Relaxed structures: VSn2Se6

A uniaxial stress strained VSn2Se6 along [010]. Positive strain is tensile. Indices refer to the conventional cell of the ordered crystal (C2/m). On the hexagonal axes of the simpler crystal in which V and Sn aren't told apart, [010] is of the type <11-20>. The atoms and the rest of the lattice relaxed, so that the only stress is the imposed one.

VSn2Se6 (C2/m), spin-polarized, relaxed in rev-vdW-DF2 (VASP):
{"group": "C2/m", "cell": {"a": 20.251, "b": 3.683, "c": 5.81, "beta": 91.75}, "sites": [["Se", "4i", 0.0473, 0, 0.7497], ["Se", "4i", 0.0993, 0.5, 0.2615], ["Se", "4i", 0.2209, 0.5, 0.7201], ["Sn", "4i", 0.166, 0, 0.999], ["V", "2b", 0, 0.5, 0]]}

VSn2Se6 (C2/m), +1% uniaxial strain along [010], spin-polarized, relaxed in r2SCAN+D3(BJ) (VASP):
{"group": "C2/m", "cell": {"a": 19.724, "b": 3.742, "c": 5.917, "beta": 90.47}, "sites": [["Se", "4i", 0.0502, 0, 0.2473], ["Se", "4i", 0.1029, 0.5, 0.7447], ["Se", "4i", 0.2223, 0.5, 0.2653], ["Sn", "4i", 0.1649, 0, 0.9992], ["V", "2b", 0, 0.5, 0]]}

VSn2Se6 (C2/m), +1% uniaxial strain along [010], spin-polarized, relaxed in rev-vdW-DF2 (VASP):
{"group": "C2/m", "cell": {"a": 20.201, "b": 3.72, "c": 5.784, "beta": 91.45}, "sites": [["Se", "4i", 0.0474, 0, 0.7493], ["Se", "4i", 0.0993, 0.5, 0.2613], ["Se", "4i", 0.2211, 0.5, 0.7201], ["Sn", "4i", 0.1658, 0, 0.9983], ["V", "2b", 0, 0.5, 0]]}

VSn2Se6 (C2/m), +2% uniaxial strain along [010], spin-polarized, relaxed in r2SCAN+D3(BJ) (VASP):
{"group": "C2/m", "cell": {"a": 19.683, "b": 3.779, "c": 5.889, "beta": 90.66}, "sites": [["Se", "4i", 0.0501, 0, 0.2477], ["Se", "4i", 0.1028, 0.5, 0.7448], ["Se", "4i", 0.2224, 0.5, 0.2656], ["Sn", "4i", 0.1648, 0, 0.9998], ["V", "2b", 0, 0.5, 0]]}

VSn2Se6 (C2/m), +2% uniaxial strain along [010], spin-polarized, relaxed in rev-vdW-DF2 (VASP):
{"group": "C2/m", "cell": {"a": 20.149, "b": 3.756, "c": 5.758, "beta": 91.13}, "sites": [["Se", "4i", 0.0475, 0, 0.7488], ["Se", "4i", 0.0994, 0.5, 0.2613], ["Se", "4i", 0.2213, 0.5, 0.72], ["Sn", "4i", 0.1656, 0, 0.9978], ["V", "2b", 0, 0.5, 0]]}

VSn2Se6 (C2/m), +3% uniaxial strain along [010], spin-polarized, relaxed in r2SCAN+D3(BJ) (VASP):
{"group": "C2/m", "cell": {"a": 19.646, "b": 3.816, "c": 5.858, "beta": 90.87}, "sites": [["Se", "4i", 0.0501, 0, 0.2482], ["Se", "4i", 0.1027, 0.5, 0.7447], ["Se", "4i", 0.2226, 0.5, 0.266], ["Sn", "4i", 0.1647, 0, 0.0004], ["V", "2b", 0, 0.5, 0]]}

VSn2Se6 (C2/m), +3% uniaxial strain along [010], spin-polarized, relaxed in rev-vdW-DF2 (VASP):
{"group": "C2/m", "cell": {"a": 20.096, "b": 3.793, "c": 5.731, "beta": 90.78}, "sites": [["Se", "4i", 0.0476, 0, 0.7484], ["Se", "4i", 0.0994, 0.5, 0.2613], ["Se", "4i", 0.2215, 0.5, 0.7198], ["Sn", "4i", 0.1654, 0, 0.9974], ["V", "2b", 0, 0.5, 0]]}

VSn2Se6 (C2/m), +3% uniaxial strain along [010], other dimensions held, spin-polarized, relaxed in r2SCAN+D3(BJ) (VASP):
{"group": "C2/m", "cell": {"a": 19.764, "b": 3.816, "c": 5.944, "beta": 90.23}, "sites": [["Se", "4i", 0.0495, 0, 0.2445], ["Se", "4i", 0.1036, 0.5, 0.7494], ["Se", "4i", 0.2221, 0.5, 0.2624], ["Sn", "4i", 0.1648, 0, 0.0008], ["V", "2b", 0, 0.5, 0]]}

VSn2Se6 (C2/m), +3% uniaxial strain along [010], other dimensions held, spin-polarized, relaxed in rev-vdW-DF2 (VASP):
{"group": "C2/m", "cell": {"a": 20.251, "b": 3.793, "c": 5.81, "beta": 91.74}, "sites": [["Se", "4i", 0.0465, 0, 0.7516], ["Se", "4i", 0.1001, 0.5, 0.256], ["Se", "4i", 0.2211, 0.5, 0.7228], ["Sn", "4i", 0.1655, 0, 0.9945], ["V", "2b", 0, 0.5, 0]]}
